K3Mn2O4 (Fddd)

The starting structure is that of K3Fe2O4 (Fddd), with Fe replaced by Mn.

VASP relaxed the atoms and the lattice in PBE+U, with PBE PAW potentials (O, K_sv, Mn_pv), a 520 eV cutoff, Gaussian smearing of 0.05 eV, U = 3.9 eV on Mn d and 4×4×4 k-points along the computed cell's own vectors. r2SCAN was run once at that geometry, with no U, from the same starting spins. The spins are collinear and spin–orbit coupling is left out, so no moment has an orbital part. An atom's moment is the part within a sphere round it, so the atoms' moments needn't add up to the cell's. In a test, such moments on V to Ni lay typically 0.2 to 0.4 μB from measured ordered moments. In a test, a search of spin orders like the one below ended with antiparallel spins for three in four known antiferromagnets, and with parallel ones for seven in eight ferromagnets.

Computing times, on virtual CPUs of a shared Intel Xeon server
Method | k-points | Work | Runs | Total CPU time
PBE+U (VASP) | 4×4×4 | 1 cell of 18 atoms, relaxed | 5 | 2.2 h
r2SCAN (VASP) | 4×4×4 | 1 cell of 18 atoms, fixed geometry | 1 | 53 min
A total includes any relaxation, mostly from another method's geometry, and further runs for band edges, spin states, other properties or references, whose cells and meshes can differ.

In a metal, r2SCAN tends to overstate moments. The PBE+U formation energy is against the pure elements, each relaxed by the same method but with no U on Mn. It includes the fitted corrections of Wang et al. (2021) that the Materials Project uses: −0.687 eV for each O and −1.668 eV for each Mn. In a test on known compounds, such values lay typically 0.05 eV per atom from measured enthalpies, and over 0.18 in one case of ten. It doesn't show whether the crystal is stable against other compounds.

The crystal is orthorhombic, Fddd (No. 70, origin choice 1), with a = 6.153 Å, b = 11.725 Å, c = 17.178 Å. These and the sites are of the conventional cell, and the computed one has 18 atoms.

Element | Site | Position | Spin moment in PBE+U (μB) | Spin moment in r2SCAN (μB)
O | 16c | 0.1250, 0.1250, 0.1250 | −0.02 | 0.05
O | 16f | 0, 0.3211, 0 | −0.02 | 0.06
K | 16g | 0, 0, 0.3908 | 0.00 | 0.00
K | 8a | 0, 0, 0 | 0.00 | 0.00
Mn | 16g | 0, 0, 0.1923 | 4.30 | 4.12

Property | Method and value
Net spin moment of the 18-atom cell | PBE+U gives 18.00 μB, r2SCAN gives 18.00 μB
Formation energy | PBE+U gives −1.773 eV/atom
Volume | PBE+U gives 17.21 Å³ per atom

In PBE+U the state given has parallel spins, and no gap or one of under 0.1 eV. Its spins started with sizes of 5 μB on Mn. The crystal was first relaxed from a start with parallel spins, and two other patterns of signs were then tried at that geometry. The first state is the one given. The nearest other had antiparallel spins that cancel, and lay 114 meV per atom of Mn above it. An order that wasn't tried may lie lower. The relaxation kept the symmetry of the atoms and their starting spins. Any distortions of under 0.02 Å were then averaged out.